Tetragonal SrInVO4 from first principles

SrInVO4 was built from SrInCrO4 (I4mm; itself made from Sr2CuO4 by substitution) by replacing Cr by V.

How was it computed?
The geometry is from r2SCAN (VASP, 520 eV cutoff) under symmetry constraints. Values from the machine-learned potential CHGNet 0.3.0 follow a separate relaxation.

Computing times, on virtual CPUs of a shared Intel Xeon server
Method | k-points | One run
r2SCAN (VASP) | 10×10×10 | 3.5 min on 2 CPUs
rSCAN (VASP) | 10×10×10 | 3.8 min on 2 CPUs
CHGNet 0.3.0 | n/a | under 1 s on 1 CPU
One run is the wall time to compute the 7-atom cell from scratch, at fixed geometry with those k-points, plus any analysis of its bands, orbitals and charges, which differs between methods.

A machine-learned potential finds that this structure, once disturbed, distorts and gains at least 102 meV per atom. The density of states is a broadened average over interpolated bands, and can be 20% or more from the value at the Fermi level itself.

Where are the atoms?
data_SrInVO4
_symmetry_space_group_name_H-M 'I4mm'
_symmetry_Int_Tables_number 107
_cell_length_a 3.802
_cell_length_b 3.802
_cell_length_c 12.735
_cell_angle_alpha 90
_cell_angle_beta 90
_cell_angle_gamma 90
loop_
_atom_site_label
_atom_site_fract_x
_atom_site_fract_y
_atom_site_fract_z
O1 0 0.5 0.0015
O2 0 0 0.852
O3 0 0 0.1504
V1 0 0 0.9984
Sr1 0 0 0.6476
In1 0 0 0.3487

What does the calculation predict?
Property | r2SCAN | CHGNet 0.3.0
Formation energy (eV/atom) | −2.345 | n/a
Volume per atom (Å³) | 13.15 | 13.53
Density of states at E_F (states/eV per atom) | 0.23 | n/a

It has no band gap in r2SCAN, and the states at the Fermi level are mainly V d, O p and In s.

What is known of its stability?
At 0 K, CHGNet 0.3.0 finds it unstable, with imaginary vibration at the zone centre (down to 191i cm⁻¹).